Computed properties of Sc2ZrGaO (P4/mmm)

This crystal was built from Sc2ZrGaN (P4/mmm) by replacing N by O.

Method
Structure relaxed by r2SCAN in our DFT code. Relaxed separately: PBEsol (our DFT code).

Computing times, on virtual CPUs of a shared AMD EPYC server
Method | k-points | One run
r2SCAN (our DFT code) | 9×9×9 | 28 s on 1 CPU
r2SCAN (VASP) | 9×9×9 | not given
PBEsol (our DFT code) | 9×9×9 | 20 s on 1 CPU
r2SCAN+D3(BJ)-ATM (our DFT code) | 9×9×9 | 20 s on 1 CPU
SCAN+rVV10 (VASP) | 9×9×9 | not given
HSE06 (our DFT code) | 7×7×7 | 43 s on 2 CPUs
One run is the wall time to compute the 5-atom cell from scratch, at fixed geometry with those k-points, plus any analysis of its bands, orbitals and charges, which differs between methods.

A machine-learned potential finds that this structure, once disturbed, distorts and gains at least 16 meV per atom. The plasma energy is the unscreened one, from the bands' slopes on the Fermi surface, which was sampled on a fine grid of its own, and not on the k-mesh. It is not the plasmon's energy, which is shifted by transitions between bands. Among metals that have been measured, Drude fits to optical data mostly come within 10% of such values for simple and noble metals. They are up to about 40% lower for transition metals and their compounds, and lower still for strongly correlated ones. The mean over directions is a root mean square. The product ρλ of resistivity and mean free path follows from the Fermi surface alone, which was sampled on a fine grid of its own, and not on the k-mesh. It assumes one mean free path λ for all electrons, and gives neither ρ nor λ by itself. The smaller it is, the less resistivity a thin film's or wire's surfaces add. As a guide to real films it is rough: among metals that have been measured, fits to resistivity against thickness match it for some, and are larger for most, at times tenfold. The mean over directions is a harmonic one.

Structure
The crystal is tetragonal (P4/mmm). Its primitive cell in extended XYZ format, in Å:
5
Lattice="4.2704 0 0 0 4.2704 0 0 0 4.5539" pbc="T T T"
O 0 0 2.277
Sc 0 2.135 2.277
Sc 2.135 0 2.277
Ga 2.135 2.135 0
Zr 0 0 0

Properties
Property | r2SCAN | PBEsol
Formation energy (eV/atom) | −1.535 | −1.507
Volume per atom (Å³) | 16.61 | 16.19
Drude plasma energy (mean over directions), in eV | 3.74 | 3.72
Resistivity times mean free path, ρλ (mean over directions), in 10⁻¹⁶ Ω m² | 13.5 | 13.5

It has no band gap in r2SCAN, and the states at the Fermi level are mainly Sc d and Zr d. It has none in HSE06 either.

Stability
At 0 K, PBEsol finds no imaginary vibration at the zone centre, though the machine-learned potential MACE-MPA-0 finds it unstable, with imaginary vibration in a supercell of 40 atoms (down to 61i cm⁻¹).